Relaxed structures: Pb3SO6

In Pb3SO6, every Pb atom was replaced by Ca, Ge, Cd or Sn. Each began in the structure of Pb3SO6, and the atoms and the lattice relaxed within its symmetry.

Ca3SO6 (P21/m), held on the lattice of Pb3SO6, relaxed in rev-vdW-DF2 (VASP):
{"group": "P2_1/m", "cell": {"a": 7.174, "b": 5.812, "c": 8.139, "beta": 103.03}, "sites": [["Ca", "2e", 0.0702, 0.75, 0.4392], ["Ca", "2e", 0.2268, 0.75, 0.8611], ["Ca", "2e", 0.3931, 0.25, 0.6728], ["O", "2e", 0.0969, 0.25, 0.1161], ["O", "2e", 0.3529, 0.25, 0.3755], ["O", "4f", 0.1705, 0.5014, 0.6562], ["O", "4f", 0.3921, 0.0381, 0.1281], ["S", "2e", 0.3047, 0.25, 0.1871]]}
